Y2NiZnO6 (C2/m)

This crystal was derived from La2NiZnO6 (C2/m) by replacing La by Y.

How was it computed?
Our DFT code relaxed the cell in PBEsol, with our DFT code's soft PAW datasets, plane waves to 420 eV, Gaussian smearing of 0.1 eV. That geometry also served for the hybrid HSE06 (our DFT code). A copy was also relaxed with the machine-learned potential PET-OMat-S.

Computing times, on virtual CPUs of a shared AMD EPYC server
Method | k-points | One run
PBEsol (our DFT code) | 8×8×7 | 63 s on 1 CPU
r2SCAN (VASP) | 8×8×7 | not given
HSE06 (our DFT code) | 8×8×7 | 4.3 min on 6 CPUs
PET-OMat-S | n/a | under 1 s on 1 CPU
One run is the wall time to compute the 10-atom cell from scratch, at fixed geometry with those k-points, plus any analysis of its bands, orbitals and charges, which differs between methods.

A machine-learned potential finds that this structure, once disturbed, distorts and gains at least 50 meV per atom. The properties listed below are for a state with no moment on Ni.

Where are the atoms?
The crystal is monoclinic, C2/m (No. 12), with a = 9.167 Å, b = 5.220 Å, c = 5.349 Å, β = 123.8°. Its sites are O 4i (0.265, 0, 0.161), 8j (0.062, 0.256, 0.323); Ni 2d (0, 1/2, 1/2); Zn 2a (0, 0, 0); Y 4i (0.247, 0, 0.728).

What does the calculation predict?
Band gap (eV): PBEsol gives 1.08, HSE06 gives 2.38
Formation energy (eV/atom): PBEsol gives −2.331
Volume per atom (Å³): PBEsol gives 10.63, PET-OMat-S gives 11.10
Harmonic-mean electron mass (m_e): HSE06 gives 1.661
Harmonic-mean hole mass (m_e): HSE06 gives 0.85

In PBEsol the gap is nearly direct; the valence edge is mainly O p and Ni d; the conduction edge is mainly Ni d and O p. r2SCAN in the program VASP disagrees on the harmonic-mean hole mass, giving 1.11 m_e. RPA@r2SCAN in the program VASP has no result, as it didn't converge within the allowed steps.

What is known of its stability?
At 0 K, PBEsol finds it unstable against strain.